Tetragonal V2CoPd from first principles

The starting structure is a calculated one from the Alexandria database (agm001148413).

The geometry is from r2SCAN (our DFT code, 500 eV cutoff) under symmetry constraints. Single-point runs followed with the hybrid HSE06 (our DFT code). Values from PBEsol (our DFT code) and the machine-learned potential SevenNet-l3i5 follow a separate relaxation.

Computing times, on virtual CPUs of a shared Intel Xeon server
Method | k-points | One run
r2SCAN (our DFT code) | 15×15×5 | 43 s on 1 CPU
r2SCAN (VASP) | 15×15×5 | not given
PBEsol (our DFT code) | 15×15×5 | 36 s on 1 CPU
MS-PBEl (VASP) | 15×15×5 | not given
r2SCAN+rVV10 (our DFT code) | 15×15×5 | 29 s on 1 CPU
HSE06 (our DFT code) | 14×14×5 | 82 s on 6 CPUs
HSE12s (our DFT code) | 14×14×5 | 65 s on 6 CPUs
SevenNet-l3i5 | n/a | under 1 s on 1 CPU
One run is the wall time to compute the 4-atom cell from scratch, at fixed geometry with those k-points, plus any analysis of its bands, orbitals and charges, which differs between methods.

The properties listed below are for a state with no moment on Co. The Fermi velocity is from interpolated bands, which at times puts it 10 to 20% too low. HSE06 tends to make a metal's bands too wide and its moments too large, so a GGA is often nearer to measurement. The density of states is a broadened average over interpolated bands, and can be 20% or more from the value at the Fermi level itself.

Formation energy (eV/atom): r2SCAN gives −0.128, PBEsol gives −0.206, SevenNet-l3i5 gives −0.194
Volume per atom (Å³): r2SCAN gives 12.64, PBEsol gives 12.43, SevenNet-l3i5 gives 12.89
Bulk modulus (GPa): PBEsol gives 235, SevenNet-l3i5 gives 194
Density of states at E_F (states/eV per atom): r2SCAN gives 1.01, HSE06 gives 0.69, PBEsol gives 1.12
Shear modulus (GPa): PBEsol gives 96, SevenNet-l3i5 gives 49
Debye temperature from elasticity (K): PBEsol gives 471, SevenNet-l3i5 gives 343
Highest phonon at Γ (cm⁻¹): PBEsol gives 294, SevenNet-l3i5 gives 234
Mean Fermi velocity (10⁵ m/s): r2SCAN gives 3.4, HSE06 gives 4.8, PBEsol gives 3.2

It has no band gap in r2SCAN, and the states at the Fermi level are mainly V d. It has none in HSE06 or HSE12s either.

At 0 K, PBEsol finds no imaginary vibration at the zone centre, though SevenNet-l3i5 finds it unstable, with imaginary vibration in a supercell of 64 atoms (down to 57i cm⁻¹).

The crystal is tetragonal (P4/mmm). Its primitive cell in extended XYZ format, in Å:
4
Lattice="2.6159 0 0 0 2.6159 0 0 0 7.3859" pbc="T T T"
V 0 0 1.69
V 0 0 5.696
Co 1.308 1.308 0
Pd 1.308 1.308 3.693